Computed properties of BaNb2O6 (P-31m)

This crystal was modelled from BaSb2O6 (P-31m) by replacing Sb by Nb.

We optimised the atoms and lattice with plane-wave PBE, keeping the symmetry. For comparison we relaxed it with the machine-learned potential MACE-MPA-0 and r2SCAN.

Computing times, on virtual CPUs of a shared Intel Xeon (Granite Rapids) server
Method | k-points | One run
PBE | 5×5×4 | 11 s on 1 CPU
r2SCAN | 5×5×4 | 20 s on 1 CPU
MACE-MPA-0 | n/a | under 1 s on 1 CPU
One run is the wall time to compute the 9-atom cell from scratch, at fixed geometry with those k-points, plus any analysis of its bands, orbitals and charges, which differs between methods.

A machine-learned potential finds that this structure, once disturbed, distorts and gains at least 6 meV per atom.

The crystal is trigonal, P-31m (No. 162), with a = 5.377 Å, c = 5.720 Å. Its sites are O 6k (0, 0.3949, 0.303); Nb 2d (1/3, 2/3, 1/2); Ba 1a (0, 0, 0). Ba has 6 O at 2.74 Å; Nb has 6 O at 2.00 Å.

At 0 K, PBE finds it unstable, with imaginary vibration at the zone centre (down to 101i cm⁻¹).

Band gap (eV): PBE gives 3.43, r2SCAN gives 3.86
Formation energy (eV/atom): PBE gives −2.870, MACE-MPA-0 gives −2.930, r2SCAN gives −3.106
Volume per atom (Å³): PBE gives 15.91, MACE-MPA-0 gives 16.35, r2SCAN gives 15.62
Bulk modulus (GPa): PBE gives 87, MACE-MPA-0 gives 82, r2SCAN gives 94
Harmonic-mean electron mass (m_e): r2SCAN gives 2.638
Harmonic-mean hole mass (m_e): PBE gives 1.15, r2SCAN gives 1.14
Shear modulus (GPa): PBE gives 33, MACE-MPA-0 gives 35, r2SCAN gives 35
Debye temperature from elasticity (K): PBE gives 345, MACE-MPA-0 gives 356, r2SCAN gives 358

In PBE the gap is indirect; the valence edge is mainly O p; the conduction edge is mainly Nb d.